SrVSb2 (R-3m)

SrVSb2 was modelled from SrTiSb2 (R-3m) by replacing Ti by Zr, then replacing Zr by V.

Method
We optimised the atoms and lattice with plane-wave r2SCAN in VASP, keeping the symmetry. We then ran revTPSS (VASP) on the result. For comparison we relaxed it with PBEsol (GPAW) and the machine-learned potential MACE-MPA-0.

Computing times, on virtual CPUs of a shared Intel Xeon server
Method | k-points | One run
r2SCAN (VASP) | 11×11×11 | not given
PBEsol (GPAW) | 11×11×11 | 5.6 min on 8 CPUs
r2SCAN+SOC (VASP) | 11×11×11 | not given
revTPSS (VASP) | 11×11×11 | not given
MACE-MPA-0 | n/a | under 1 s on 1 CPU
PBEsol+DMFT (w2dynamics) | 10×10×10 | not given
One run is the wall time to compute the 4-atom cell from scratch, at fixed geometry with those k-points, plus any analysis of its bands, orbitals and charges, which differs between methods. DMFT's k-points and times are for primitive cells, which can have fewer atoms, and one run covers its bands and all the iterations of its loop.

A machine-learned potential finds that this structure, once disturbed, distorts and gains at least 7 meV per atom. r2SCAN tends to overstate a metal's moments. The Fermi velocity is from interpolated bands, which at times puts it 10 to 20% too low. The density of states is a broadened average over interpolated bands, and can be 20% or more from the value at the Fermi level itself. The spins were started parallel, and another order may lie lower.

Structure
The crystal is trigonal (R-3m). Its primitive cell in POSCAR format:
SrVSb2
1.0
-4.1901 0 0
2.0951 -3.6288 0
2.0951 1.2096 7.362
V Sr Sb
1 1 2
Direct
0 0.5 0.5
0 0 0
0.4618 0.2309 0.6927
0.5382 0.7691 0.3073

Stability
At 0 K, MACE-MPA-0 finds no imaginary vibration in a supercell of 16 atoms.

Properties
Formation energy (eV/atom): r2SCAN gives −0.523, PBEsol gives −0.360, MACE-MPA-0 gives −0.380
Spin moment per atom (μB): r2SCAN gives 0.37, PBEsol gives 0.36, revTPSS gives 0.39
Volume per atom (Å³): r2SCAN gives 27.98, PBEsol gives 26.39, MACE-MPA-0 gives 27.75
Bulk modulus (GPa): MACE-MPA-0 gives 51
Density of states at E_F (states/eV per atom): r2SCAN gives 0.65, PBEsol gives 0.85, revTPSS gives 0.94
Mean Fermi velocity (10⁵ m/s): r2SCAN gives 3.2, PBEsol gives 2.2, revTPSS gives 2.3

It has no band gap in r2SCAN, and the states at the Fermi level are mainly V d. Dynamical mean-field theory (PBEsol+DMFT in w2dynamics; U = 4.9 eV and J = 0.64 eV on V d; a static U of 2 eV on Sb p) describes the paramagnet at 600 K. Such results depend on U and J, and some true Mott insulators stay metals. The paramagnet is a metal whose quasiparticles are damped, so its mass enhancement is rough. It has a mass enhancement of 3.0 and unscreened d moments of up to 1.8 μB.